Crystal record: TaNbAsBi (Imm2)

TaNbAsBi was modelled from TaNbAsP (Imm2; itself made from NbP by substitution) by replacing P by Bi.

Method
PBE: plane-wave DFT (GPAW), gave the structure
PET-OMAD-S: machine-learned potential, relaxed for itself

Computing times, on virtual CPUs of a shared server
Method | k-points | One run
PBE (GPAW) | 11×11×11 | 2.4 min on 8 CPUs
MS2 (VASP) | 11×11×11 | not given
PET-OMAD-S | n/a | under 1 s on 1 CPU
One run is the wall time to compute the 4-atom cell from scratch, at fixed geometry with those k-points, plus any analysis of its bands, orbitals and charges, which differs between methods.

The density of states is a broadened average over interpolated bands, and can be 20% or more from the value at the Fermi level itself. The Fermi velocity is from interpolated bands, which at times puts it 10 to 20% too low.

Structure
data_TaNbAsBi
_symmetry_space_group_name_H-M 'Imm2'
_symmetry_Int_Tables_number 44
_cell_length_a 3.62
_cell_length_b 3.653
_cell_length_c 12.343
_cell_angle_alpha 90
_cell_angle_beta 90
_cell_angle_gamma 90
loop_
_atom_site_label
_atom_site_fract_x
_atom_site_fract_y
_atom_site_fract_z
Bi1 0 0 0.0838
As1 0.5 0 0.3313
Nb1 0 0 0.4844
Ta1 0 0.5 0.2658

Properties
Property | PBE | PET-OMAD-S
Formation energy (eV/atom) | −0.065 | −0.122
Volume per atom (Å³) | 20.40 | 19.73
Bulk modulus (GPa) | n/a | 143
Density of states at E_F (states/eV per atom) | 0.30 | n/a
Mean Fermi velocity (10⁵ m/s) | 3.8 | n/a

It has no band gap in PBE, and the states at the Fermi level are mainly Nb d and Ta d.

Stability
At 0 K, PET-OMAD-S finds no imaginary vibration in a supercell of 32 atoms.